Ni3Pd3InSn (Pm)

This crystal was modelled from Ni6InSn (P-6m2) by replacing 50% of the Ni by Pd in an ordered pattern.

How was it computed?
We optimised the atoms and lattice with plane-wave r2SCAN in VASP, keeping the symmetry. For comparison we relaxed it with PBEsol (VASP) and the machine-learned potential MACE-MPA-0.

Computing times, on virtual CPUs of a shared Intel Xeon server
Method | k-points | One run
r2SCAN (VASP) | 8×8×9 | not given
r2SCAN (GPAW) | 8×8×9 | 11 min on 8 CPUs
PBEsol (VASP) | 8×8×9 | not given
OFR2 (VASP) | 8×8×9 | not given
MACE-MPA-0 | n/a | under 1 s on 1 CPU
One run is the wall time to compute the 8-atom cell from scratch, at fixed geometry with those k-points, plus any analysis of its bands, orbitals and charges, which differs between methods.

The properties listed below are for a state with no moment on Ni. The density of states is a broadened average over interpolated bands, and can be 20% or more from the value at the Fermi level itself.

Where are the atoms?
The crystal is monoclinic (Pm). Its primitive cell in fractional coordinates:
a, b, c = 5.528, 5.49, 4.393 Å; α, β, γ = 90°, 90°, 119.96°
Ni 0.5014 0.4846 0
Ni 0.8196 0.1717 0.5
Ni 0.3499 0.1788 0.5
Pd 0.9966 0.4935 0
Pd 0.5024 0.0045 0
Pd 0.8241 0.6686 0.5
In 0.0072 0.0094 0
Sn 0.3322 0.6557 0.5

What does the calculation predict?
Property | Method and value
Formation energy (eV/atom) | r2SCAN gives −0.246, PBEsol gives −0.292, MACE-MPA-0 gives −0.262
Volume per atom (Å³) | r2SCAN gives 14.44, PBEsol gives 14.17, MACE-MPA-0 gives 14.84
Bulk modulus (GPa) | MACE-MPA-0 gives 137
Density of states within 0.4 eV of E_F (states/eV per atom) | r2SCAN gives 0.91, PBEsol gives 0.95

It has no band gap in r2SCAN, and the states at the Fermi level are mainly Ni d and Pd d.

What is known of its stability?
At 0 K, MACE-MPA-0 finds no imaginary vibration in a supercell of 64 atoms.